Relaxed structures: ZrTiVN3

Biaxial strain was applied to ZrTiVN3 in the (11-20) plane. Positive strain is tensile. The atoms and the rest of the lattice relaxed, so that the only stress is the imposed one.

ZrTiVN3 (P3m1), relaxed in LDA (SIESTA):
{"group": "P3m1", "cell": {"a": 3.026, "c": 7.343}, "sites": [["N", "1a", 0, 0, 0.4959], ["N", "1b", "1/3", "2/3", 0.1902], ["N", "1c", "2/3", "1/3", 0.8158], ["Ti", "1b", "1/3", "2/3", 0.6527], ["V", "1c", "2/3", "1/3", 0.3411], ["Zr", "1a", 0, 0, 0.0043]]}

ZrTiVN3 (P3m1), -1.5% biaxial strain in the (11-20) plane, relaxed in r2SCAN (VASP):
{"group": "Cm", "cell": {"a": 5.234, "b": 3.105, "c": 7.308, "beta": 90.0}, "sites": [["N", "2a", 0.1654, 0.5, 0.8177], ["N", "2a", 0.3345, 0, 0.1877], ["N", "2a", 0.4998, 0.5, 0.497], ["Ti", "2a", 0.3337, 0, 0.6513], ["V", "2a", 0.1669, 0.5, 0.3408], ["Zr", "2a", 0.4997, 0.5, 0.0054]]}

ZrTiVN3 (P3m1), -1.5% biaxial strain in the (11-20) plane, relaxed in PBEsol (VASP):
{"group": "Cm", "cell": {"a": 5.187, "b": 3.076, "c": 7.265, "beta": 90.0}, "sites": [["N", "2a", 0.1656, 0.5, 0.8164], ["N", "2a", 0.3343, 0, 0.1898], ["N", "2a", 0.4999, 0.5, 0.4958], ["Ti", "2a", 0.3335, 0, 0.6521], ["V", "2a", 0.167, 0.5, 0.3412], ["Zr", "2a", 0.4997, 0.5, 0.0048]]}

ZrTiVN3 (P3m1), -1.5% biaxial strain in the (11-20) plane, relaxed in LDA (SIESTA):
{"group": "Cm", "cell": {"a": 5.163, "b": 3.062, "c": 7.232, "beta": 90.0}, "sites": [["N", "2a", 0.1656, 0.5, 0.8158], ["N", "2a", 0.3342, 0, 0.1903], ["N", "2a", 0.5, 0.5, 0.4957], ["Ti", "2a", 0.3335, 0, 0.6522], ["V", "2a", 0.167, 0.5, 0.3414], ["Zr", "2a", 0.4997, 0.5, 0.0045]]}

ZrTiVN3 (P3m1), -3% biaxial strain in the (11-20) plane, relaxed in r2SCAN (VASP):
{"group": "Cm", "cell": {"a": 5.154, "b": 3.148, "c": 7.196, "beta": 90.0}, "sites": [["N", "2a", 0.1643, 0.5, 0.8178], ["N", "2a", 0.3355, 0, 0.1879], ["N", "2a", 0.4997, 0.5, 0.4967], ["Ti", "2a", 0.3345, 0, 0.6504], ["V", "2a", 0.1669, 0.5, 0.3413], ["Zr", "2a", 0.4991, 0.5, 0.0058]]}

ZrTiVN3 (P3m1), -3% biaxial strain in the (11-20) plane, relaxed in LDA (SIESTA):
{"group": "Cm", "cell": {"a": 5.085, "b": 3.103, "c": 7.121, "beta": 90.0}, "sites": [["N", "2a", 0.1647, 0.5, 0.8159], ["N", "2a", 0.3349, 0, 0.1904], ["N", "2a", 0.4999, 0.5, 0.4956], ["Ti", "2a", 0.3339, 0, 0.6516], ["V", "2a", 0.1671, 0.5, 0.3417], ["Zr", "2a", 0.4994, 0.5, 0.0049]]}

ZrTiVN3 (P3m1), -4.5% biaxial strain in the (11-20) plane, relaxed in r2SCAN (VASP):
{"group": "Cm", "cell": {"a": 5.075, "b": 3.201, "c": 7.085, "beta": 90.0}, "sites": [["N", "2a", 0.1631, 0.5, 0.8182], ["N", "2a", 0.3362, 0, 0.1881], ["N", "2a", 0.4998, 0.5, 0.4963], ["Ti", "2a", 0.3363, 0, 0.6487], ["V", "2a", 0.1663, 0.5, 0.3422], ["Zr", "2a", 0.4983, 0.5, 0.0064]]}

ZrTiVN3 (P3m1), -4.5% biaxial strain in the (11-20) plane, relaxed in PBEsol (VASP):
{"group": "Cm", "cell": {"a": 5.029, "b": 3.165, "c": 7.044, "beta": 90.0}, "sites": [["N", "2a", 0, 0, 0.4953], ["N", "2a", 0.1636, 0.5, 0.8166], ["N", "2a", 0.3357, 0, 0.1901], ["Ti", "2a", 0.3347, 0, 0.6504], ["V", "2a", 0.1672, 0.5, 0.342], ["Zr", "2a", 0.4988, 0.5, 0.0055]]}

ZrTiVN3 (P3m1), -4.5% biaxial strain in the (11-20) plane, relaxed in LDA (SIESTA):
{"group": "Cm", "cell": {"a": 5.006, "b": 3.15, "c": 7.011, "beta": 90.0}, "sites": [["N", "2a", 0, 0, 0.4953], ["N", "2a", 0.1638, 0.5, 0.8161], ["N", "2a", 0.3355, 0, 0.1906], ["Ti", "2a", 0.3346, 0, 0.6507], ["V", "2a", 0.1672, 0.5, 0.3421], ["Zr", "2a", 0.4989, 0.5, 0.0053]]}

ZrTiVN3 (P3m1), -4.5% biaxial strain in the (11-20) plane, other dimensions held, relaxed in r2SCAN (VASP):
{"group": "Cm", "cell": {"a": 5.075, "b": 3.068, "c": 7.085, "beta": 90.0}, "sites": [["N", "2a", 0.1649, 0.5, 0.816], ["N", "2a", 0.3349, 0, 0.1899], ["N", "2a", 0.4997, 0.5, 0.4963], ["Ti", "2a", 0.3338, 0, 0.6513], ["V", "2a", 0.1671, 0.5, 0.3413], ["Zr", "2a", 0.4994, 0.5, 0.0053]]}

ZrTiVN3 (P3m1), -4.5% biaxial strain in the (11-20) plane, other dimensions held, relaxed in PBEsol (VASP):
{"group": "Cm", "cell": {"a": 5.029, "b": 3.04, "c": 7.044, "beta": 90.0}, "sites": [["N", "2a", 0.1652, 0.5, 0.8148], ["N", "2a", 0.3346, 0, 0.1915], ["N", "2a", 0.4999, 0.5, 0.4954], ["Ti", "2a", 0.3335, 0, 0.652], ["V", "2a", 0.1672, 0.5, 0.3416], ["Zr", "2a", 0.4996, 0.5, 0.0046]]}

ZrTiVN3 (P3m1), -4.5% biaxial strain in the (11-20) plane, other dimensions held, relaxed in LDA (SIESTA):
{"group": "Cm", "cell": {"a": 5.006, "b": 3.026, "c": 7.011, "beta": 90.0}, "sites": [["N", "2a", 0.1653, 0.5, 0.8144], ["N", "2a", 0.3345, 0, 0.1919], ["N", "2a", 0.4999, 0.5, 0.4954], ["Ti", "2a", 0.3335, 0, 0.6522], ["V", "2a", 0.1672, 0.5, 0.3418], ["Zr", "2a", 0.4996, 0.5, 0.0044]]}
